Relaxed structures: Sc2SiGe

Shear strain was applied to Sc2SiGe between [010] and [001]. The strain is the decrease of the right angle between them, in hundredths of a radian. Indices refer to the conventional cell of the ordered crystal (Amm2). Only the atoms relaxed in the strained cells.

Sc2SiGe (Amm2), relaxed in r2SCAN (our DFT code):
{"group": "Amm2", "cell": {"a": 3.711, "b": 4.005, "c": 9.983}, "sites": [["Ge", "2a", 0, 0, 0.4156], ["Sc", "2a", 0, 0, 0.1376], ["Sc", "2b", 0.5, 0, 0.8613], ["Si", "2b", 0.5, 0, 0.5855]]}

Sc2SiGe (Amm2), relaxed in OFR2 (VASP):
{"group": "Amm2", "cell": {"a": 3.699, "b": 3.982, "c": 9.94}, "sites": [["Ge", "2b", 0.5, 0, 0.415], ["Sc", "2a", 0, 0, 0.8613], ["Sc", "2b", 0.5, 0, 0.1377], ["Si", "2a", 0, 0, 0.5861]]}

Sc2SiGe (Amm2), relaxed in HSE06 (our DFT code):
{"group": "Amm2", "cell": {"a": 3.699, "b": 4.002, "c": 9.982}, "sites": [["Ge", "2b", 0.5, 0, 0.4155], ["Sc", "2a", 0, 0, 0.861], ["Sc", "2b", 0.5, 0, 0.1378], ["Si", "2a", 0, 0, 0.5858]]}

Sc2SiGe (Amm2), +1.12% shear strain between [010] and [001], relaxed in r2SCAN (our DFT code):
{"group": "Pm", "cell": {"a": 4.005, "b": 3.711, "c": 5.357, "beta": 111.31}, "sites": [["Ge", "1a", 0.4161, 0, 0.8312], ["Sc", "1a", 0.1364, 0, 0.2753], ["Sc", "1b", 0.8624, 0.5, 0.7226], ["Si", "1b", 0.5851, 0.5, 0.171]]}

Sc2SiGe (Amm2), +1.12% shear strain between [010] and [001], relaxed in PBEsol (our DFT code):
{"group": "Pm", "cell": {"a": 3.965, "b": 3.683, "c": 5.315, "beta": 111.26}, "sites": [["Ge", "1a", 0.4158, 0, 0.8302], ["Sc", "1a", 0.1361, 0, 0.2751], ["Sc", "1b", 0.8628, 0.5, 0.7228], ["Si", "1b", 0.5853, 0.5, 0.1719]]}

Sc2SiGe (Amm2), +1.12% shear strain between [010] and [001], relaxed in OFR2 (VASP):
{"group": "Pm", "cell": {"a": 3.982, "b": 3.698, "c": 5.334, "beta": 111.28}, "sites": [["Ge", "1a", 0.4154, 0, 0.83], ["Sc", "1a", 0.1365, 0, 0.2754], ["Sc", "1b", 0.8623, 0.5, 0.7225], ["Si", "1b", 0.5857, 0.5, 0.1721]]}

Sc2SiGe (Amm2), +1.12% shear strain between [010] and [001], relaxed in HSE06 (our DFT code):
{"group": "Pm", "cell": {"a": 4.003, "b": 3.699, "c": 5.356, "beta": 111.3}, "sites": [["Ge", "1a", 0.4153, 0, 0.831], ["Sc", "1a", 0.1366, 0, 0.2755], ["Sc", "1b", 0.8621, 0.5, 0.722], ["Si", "1b", 0.586, 0.5, 0.1716]]}

Sc2SiGe (Amm2), +2.25% shear strain between [010] and [001], relaxed in r2SCAN (our DFT code):
{"group": "Pm", "cell": {"a": 4.005, "b": 3.711, "c": 5.336, "beta": 110.75}, "sites": [["Ge", "1a", 0.4165, 0, 0.8311], ["Sc", "1a", 0.1352, 0, 0.2753], ["Sc", "1b", 0.8636, 0.5, 0.7226], ["Si", "1b", 0.5847, 0.5, 0.171]]}

Sc2SiGe (Amm2), +2.25% shear strain between [010] and [001], relaxed in PBEsol (our DFT code):
{"group": "Pm", "cell": {"a": 3.965, "b": 3.683, "c": 5.294, "beta": 110.7}, "sites": [["Ge", "1a", 0.4165, 0, 0.8302], ["Sc", "1a", 0.1346, 0, 0.2751], ["Sc", "1b", 0.8642, 0.5, 0.7228], ["Si", "1b", 0.5846, 0.5, 0.172]]}

Sc2SiGe (Amm2), +2.25% shear strain between [010] and [001], relaxed in OFR2 (VASP):
{"group": "Pm", "cell": {"a": 3.983, "b": 3.698, "c": 5.313, "beta": 110.72}, "sites": [["Ge", "1a", 0.4158, 0, 0.83], ["Sc", "1a", 0.1353, 0, 0.2753], ["Sc", "1b", 0.8635, 0.5, 0.7225], ["Si", "1b", 0.5853, 0.5, 0.1722]]}

Sc2SiGe (Amm2), +2.25% shear strain between [010] and [001], relaxed in HSE06 (our DFT code):
{"group": "Pm", "cell": {"a": 4.003, "b": 3.699, "c": 5.335, "beta": 110.74}, "sites": [["Ge", "1a", 0.4152, 0, 0.8309], ["Sc", "1a", 0.1354, 0, 0.2755], ["Sc", "1b", 0.8632, 0.5, 0.722], ["Si", "1b", 0.5862, 0.5, 0.1716]]}

Sc2SiGe (Amm2), +3.38% shear strain between [010] and [001], relaxed in r2SCAN (our DFT code):
{"group": "Pm", "cell": {"a": 4.005, "b": 3.711, "c": 5.315, "beta": 110.19}, "sites": [["Ge", "1a", 0.417, 0, 0.8311], ["Sc", "1a", 0.1339, 0, 0.2752], ["Sc", "1b", 0.8648, 0.5, 0.7226], ["Si", "1b", 0.5843, 0.5, 0.1711]]}

Sc2SiGe (Amm2), +3.38% shear strain between [010] and [001], relaxed in PBEsol (our DFT code):
{"group": "Pm", "cell": {"a": 3.965, "b": 3.683, "c": 5.274, "beta": 110.13}, "sites": [["Ge", "1a", 0.4172, 0, 0.8301], ["Sc", "1a", 0.1331, 0, 0.2751], ["Sc", "1b", 0.8657, 0.5, 0.7229], ["Si", "1b", 0.584, 0.5, 0.172]]}

Sc2SiGe (Amm2), +3.38% shear strain between [010] and [001], relaxed in OFR2 (VASP):
{"group": "Pm", "cell": {"a": 3.983, "b": 3.698, "c": 5.293, "beta": 110.15}, "sites": [["Ge", "1a", 0.4163, 0, 0.8299], ["Sc", "1a", 0.1341, 0, 0.2753], ["Sc", "1b", 0.8647, 0.5, 0.7226], ["Si", "1b", 0.585, 0.5, 0.1722]]}

Sc2SiGe (Amm2), +3.38% shear strain between [010] and [001], relaxed in HSE06 (our DFT code):
{"group": "Pm", "cell": {"a": 4.003, "b": 3.699, "c": 5.314, "beta": 110.18}, "sites": [["Ge", "1a", 0.4153, 0, 0.8309], ["Sc", "1a", 0.1342, 0, 0.2754], ["Sc", "1b", 0.8643, 0.5, 0.7221], ["Si", "1b", 0.5862, 0.5, 0.1716]]}
